Relaxed structures: GeSi3

In GeSi3, every Ge atom was replaced by C or Sn. Each began in the structure of GeSi3, and the atoms and the lattice relaxed within its symmetry.

GeSi3 (R-3m), relaxed in PBE (VASP):
{"group": "R-3m", "cell": {"a": 3.911, "c": 38.316}, "sites": [["Ge", "6c", 0, 0, 0.0934], ["Si", "6c", 0, 0, 0.1567], ["Si", "6c", 0, 0, 0.3434], ["Si", "6c", 0, 0, 0.4051]]}

GeSi3 (R-3m), relaxed in BLYP (SIESTA):
{"group": "R-3m", "cell": {"a": 3.993, "c": 39.122}, "sites": [["Ge", "6c", 0, 0, 0.0933], ["Si", "6c", 0, 0, 0.1567], ["Si", "6c", 0, 0, 0.3434], ["Si", "6c", 0, 0, 0.405]]}

CSi3 (R-3m), relaxed in PBE (VASP):
{"group": "R-3m", "cell": {"a": 3.409, "c": 35.453}, "sites": [["C", "6c", 0, 0, 0.0975], ["Si", "6c", 0, 0, 0.1515], ["Si", "6c", 0, 0, 0.3486], ["Si", "6c", 0, 0, 0.4151]]}

CSi3 (R-3m), relaxed in BLYP (SIESTA):
{"group": "R-3m", "cell": {"a": 3.54, "c": 35.504}, "sites": [["C", "6c", 0, 0, 0.0977], ["Si", "6c", 0, 0, 0.1526], ["Si", "6c", 0, 0, 0.3471], ["Si", "6c", 0, 0, 0.4144]]}

SnSi3 (R-3m), relaxed in PBE (VASP):
{"group": "R-3m", "cell": {"a": 4.07, "c": 40.117}, "sites": [["Si", "6c", 0, 0, 0.1577], ["Si", "6c", 0, 0, 0.3423], ["Si", "6c", 0, 0, 0.4011], ["Sn", "6c", 0, 0, 0.0923]]}

SnSi3 (R-3m), relaxed in BLYP (SIESTA):
{"group": "R-3m", "cell": {"a": 4.167, "c": 40.995}, "sites": [["Si", "6c", 0, 0, 0.1576], ["Si", "6c", 0, 0, 0.3425], ["Si", "6c", 0, 0, 0.4012], ["Sn", "6c", 0, 0, 0.0921]]}

SnSi3 (R-3m), held on the lattice of GeSi3, relaxed in PBE (VASP):
{"group": "R-3m", "cell": {"a": 3.912, "c": 38.297}, "sites": [["Si", "6c", 0, 0, 0.1583], ["Si", "6c", 0, 0, 0.3418], ["Si", "6c", 0, 0, 0.401], ["Sn", "6c", 0, 0, 0.0929]]}

SnSi3 (R-3m), held on the lattice of GeSi3, relaxed in BLYP (SIESTA):
{"group": "R-3m", "cell": {"a": 3.994, "c": 39.104}, "sites": [["Si", "6c", 0, 0, 0.1581], ["Si", "6c", 0, 0, 0.3421], ["Si", "6c", 0, 0, 0.4012], ["Sn", "6c", 0, 0, 0.0927]]}
